Relaxed structures: Li2O

Biaxial strain was applied to Li2O in the (110) plane. Positive strain is tensile. The atoms and the rest of the lattice relaxed, so that the only stress is the imposed one.

Li2O (Fm-3m), +1.2% biaxial strain in the (110) plane, relaxed in PBEsol (VASP):
{"group": "Immm", "cell": {"a": 3.225, "b": 3.281, "c": 4.641}, "sites": [["Li", "4j", 0, 0.5, 0.2499], ["O", "2a", 0, 0, 0]]}

Li2O (Fm-3m), +2.4% biaxial strain in the (110) plane, relaxed in PBEsol (VASP):
{"group": "Immm", "cell": {"a": 3.209, "b": 3.32, "c": 4.696}, "sites": [["Li", "4j", 0, 0.5, 0.2499], ["O", "2a", 0, 0, 0]]}

Li2O (Fm-3m), +3.6% biaxial strain in the (110) plane, relaxed in PBEsol (VASP):
{"group": "Immm", "cell": {"a": 3.194, "b": 3.359, "c": 4.751}, "sites": [["Li", "4j", 0, 0.5, 0.2503], ["O", "2a", 0, 0, 0]]}

Li2O (Fm-3m), +3.6% biaxial strain in the (110) plane, other dimensions held, relaxed in PBEsol (VASP):
{"group": "Immm", "cell": {"a": 3.242, "b": 3.359, "c": 4.751}, "sites": [["Li", "4j", 0, 0.5, 0.2504], ["O", "2a", 0, 0, 0]]}
